PdNi6Ag3Sn2 (P-3m1)

This crystal was derived from PdNi6Cu3Sn2 (P-3m1; itself made from Ni2CuSn by substitution) by replacing Cu by Ag.

We optimised the atoms and lattice with plane-wave r2SCAN in VASP, keeping the symmetry. We then ran SOGGA (VASP) on the result. For comparison we relaxed it with PBEsol (VASP) and the machine-learned potential SevenNet-0.

Computing times, on virtual CPUs of a shared Intel Xeon server
Method | k-points | One run
r2SCAN (VASP) | 9×9×3 | not given
r2SCAN (GPAW) | 9×9×3 | 4.9 min on 8 CPUs
PBEsol (VASP) | 9×9×3 | not given
SOGGA (VASP) | 9×9×3 | not given
SevenNet-0 | n/a | under 1 s on 1 CPU
One run is the wall time to compute the 12-atom cell from scratch, at fixed geometry with those k-points, plus any analysis of its bands, orbitals and charges, which differs between methods.

The properties listed below are for a state with no moment on Ni. SOGGA is a GGA for solids, which keeps the gradient expansion to second order. The density of states is a broadened average over interpolated bands, and can be 20% or more from the value at the Fermi level itself.

Method | Formation energy (eV/atom) | Volume per atom (Å³) | Bulk modulus (GPa) | Density of states within 0.4 eV of E_F (states/eV per atom)
r2SCAN | 0.067 | 13.98 | n/a | 0.75
PBEsol | −0.013 | 13.70 | n/a | 0.78
SevenNet-0 | 0.025 | 14.34 | 136 | n/a
SOGGA | n/a | n/a | n/a | 0.82

It has no band gap in r2SCAN, and the states at the Fermi level are mainly Ni d.

At 0 K, SevenNet-0 finds it unstable, with imaginary vibration in a supercell of 48 atoms (down to 34i cm⁻¹). In r2SCAN it is unstable against its elements.

The crystal is trigonal (P-3m1). Its primitive cell in POSCAR format:
PdNi6Ag3Sn2
1.0
4.2871 0 0
-2.1436 3.7128 0
0 0 10.5378
Ni Ag Pd Sn
6 3 1 2
Direct
0 0 0.7507
0.3333 0.6667 0.587
0.6667 0.3333 0.413
0 0 0.2493
0.3333 0.6667 0.0861
0.6667 0.3333 0.9139
0.3333 0.6667 0.8439
0 0 0.5
0.6667 0.3333 0.1561
0 0 0
0.6667 0.3333 0.6689
0.3333 0.6667 0.3311